Relaxed structures: TaNbN

The amount of Sb in TaNbN was varied, by putting it in place of one Ta atom in cells of 27 and 18 atoms. In each cell the atoms and the lattice relaxed.

Sb substituting for Ta in TaNbN (P31m), 11.1% Sb, relaxed in r2SCAN (VASP):
27
Lattice="-2.717 4.565 -4.9356 5.3119 -0.0705 -4.9356 -2.6916 -4.662 -5.039" pbc="T T T"
Ta 1.726 -3.221 -11.155
Ta -0.954 -1.652 -11.25
Ta -3.652 -0.116 -11.155
Ta 1.74 -0.14 -11.218
Ta -0.991 1.437 -11.218
Sb 1.699 2.943 -10.951
N -0.057 -0.099 -10.043
Nb 0.782 -1.64 -8.797
Nb -1.811 -0.143 -8.797
Nb 0.821 1.422 -8.702
N -0.068 -3.162 -7.477
N -2.705 -1.64 -7.477
N 2.412 -1.565 -7.549
N -2.562 1.306 -7.549
N 2.634 1.432 -7.406
N -0.077 2.998 -7.406
Ta -0.938 -1.624 -6.217
Ta 1.686 -0.07 -6.209
Ta -0.903 1.425 -6.209
N -0.045 -0.078 -4.954
N -2.579 -4.467 -4.856
Nb 0.877 -1.603 -3.768
Nb -1.827 -0.042 -3.768
Nb -1.76 -3.049 -3.669
Nb 3.554 -0.026 -3.682
Nb 0.848 1.469 -3.705
Nb -1.8 3.065 -3.682

Sb substituting for Ta in TaNbN (P31m), 11.1% Sb, relaxed in PBEsol (VASP):
27
Lattice="-2.6952 4.5376 -4.9055 5.2773 -0.0653 -4.9055 -2.6741 -4.6316 -5.0039" pbc="T T T"
Ta -0.945 -1.636 -11.173
Ta 1.712 -3.193 -11.09
Ta -3.621 -0.114 -11.09
Ta 1.729 -0.135 -11.142
Ta -0.981 1.43 -11.142
Sb 1.693 2.932 -10.892
N -0.055 -0.095 -9.963
Nb 0.777 -1.625 -8.73
Nb -1.796 -0.139 -8.73
Nb 0.819 1.418 -8.642
N 2.414 -1.559 -7.497
N -2.557 1.311 -7.497
N -0.066 -3.14 -7.435
N -2.686 -1.627 -7.435
N 2.616 1.434 -7.369
N -0.066 2.982 -7.369
Ta -0.928 -1.607 -6.18
Ta 1.68 -0.065 -6.172
Ta -0.896 1.422 -6.172
N -0.044 -0.077 -4.919
N -2.566 -4.445 -4.83
Nb -1.748 -3.028 -3.652
Nb 0.871 -1.589 -3.734
Nb -1.812 -0.04 -3.734
Nb 3.529 -0.022 -3.662
Nb 0.844 1.461 -3.682
Nb -1.784 3.045 -3.662

Sb substituting for Ta in TaNbN (P31m), 16.7% Sb, relaxed in r2SCAN (VASP):
18
Lattice="5.3545 -0.0094 0.0572 -2.6854 4.6324 0.0572 0.1076 0.1863 10.0149" pbc="T T T"
Nb 3.446 2.937 1.232
Nb 0.82 4.453 1.232
Nb 0.832 1.441 1.345
N 2.786 1.302 2.424
N -0.265 3.064 2.424
Ta 4.464 1.521 3.778
Ta -0.915 4.626 3.778
Sb 1.809 3.133 4.054
N 0.196 0.339 5.139
Nb 3.73 0.254 6.334
Nb 1.037 1.796 6.342
Nb -1.645 3.357 6.334
N 2.828 1.746 7.615
N 0.099 3.322 7.615
Ta 1.907 0.223 8.82
Ta -0.761 1.763 8.82
Ta 1.915 3.318 8.788
N 2.762 4.784 10.098

Sb substituting for Ta in TaNbN (P31m), 16.7% Sb, relaxed in PBEsol (VASP):
18
Lattice="5.314 -0.0018 0.0566 -2.6586 4.6011 0.0566 0.1067 0.1848 9.9456" pbc="T T T"
Nb 3.432 2.941 1.239
Nb 0.83 4.443 1.239
Nb 0.832 1.441 1.322
N 2.749 1.325 2.412
N -0.227 3.043 2.412
Ta 4.431 1.528 3.758
Ta -0.892 4.602 3.758
Sb 1.804 3.124 4.003
N 0.186 0.321 5.104
Nb 3.695 0.247 6.293
Nb 1.031 1.786 6.29
Nb -1.633 3.324 6.293
N 2.798 1.736 7.553
N 0.105 3.291 7.553
Ta 1.897 3.286 8.739
Ta 1.886 0.212 8.75
Ta -0.759 1.739 8.75
N 2.748 4.76 10.036
